Relaxed structures: SnCd2Se2Te

Films of SnCd2Se2Te with (11-20) faces were cut to different thicknesses. Each has the bulk's composition, and bare surfaces. Indices refer to the conventional cell of the ordered crystal (P-3m1). The in-plane lattice was held at the bulk's, and all atoms relaxed.

The (11-20) surface of SnCd2Se2Te (P-3m1), 4.2 Å film, relaxed in PBEsol (VASP):
12
Lattice="10.0197 0 0 0 7.2235 0 0 0 15.0861" pbc="T T F"
Te 0 3.612 6.093
Se 6.599 0.801 6.499
Se 3.421 6.422 6.499
Sn 5.01 3.612 6.584
Cd 1.726 1.319 7.271
Cd 8.294 5.904 7.271
Cd 8.294 2.293 7.815
Cd 1.726 4.931 7.815
Sn 5.01 0 8.503
Se 3.421 2.811 8.587
Se 6.599 4.413 8.587
Te 0 0 8.993

The (11-20) surface of SnCd2Se2Te (P-3m1), 6.3 Å film, relaxed in PBEsol (VASP):
18
Lattice="10.0197 0 0 0 7.2235 0 0 0 17.1721" pbc="T T F"
Te 0 3.612 6.436
Sn 5.01 3.612 6.469
Se 6.654 1.082 6.675
Cd 1.817 1.254 6.693
Cd 8.203 5.97 6.693
Se 3.366 6.142 6.675
Te 0 0 8.586
Sn 5.01 0 8.586
Cd 8.346 2.394 8.586
Se 3.533 2.495 8.586
Se 6.486 4.729 8.586
Cd 1.674 4.829 8.586
Se 6.654 1.082 10.497
Cd 1.817 1.254 10.479
Cd 8.203 5.97 10.479
Se 3.366 6.142 10.497
Te 0 3.612 10.736
Sn 5.01 3.612 10.704

The (11-20) surface of SnCd2Se2Te (P-3m1), 8.3 Å film, relaxed in PBEsol (VASP):
24
Lattice="10.0197 0 0 0 7.2235 0 0 0 19.2582" pbc="T T F"
Te 0 3.612 6.071
Se 6.746 0.978 6.412
Se 3.274 6.245 6.412
Sn 5.01 3.612 6.54
Cd 1.697 1.24 6.931
Cd 8.323 5.983 6.931
Cd 8.352 2.39 8.011
Cd 1.668 4.833 8.011
Sn 5.01 0 8.304
Se 3.396 2.594 8.463
Se 6.623 4.629 8.463
Te 0 0 8.87
Te 0 3.612 10.389
Se 6.623 1.018 10.795
Se 3.396 6.206 10.795
Sn 5.01 3.612 10.955
Cd 1.668 1.222 11.247
Cd 8.352 6.002 11.247
Cd 8.323 2.371 12.327
Cd 1.697 4.852 12.327
Sn 5.01 0 12.718
Se 3.274 2.633 12.846
Se 6.746 4.59 12.846
Te 0 0 13.187
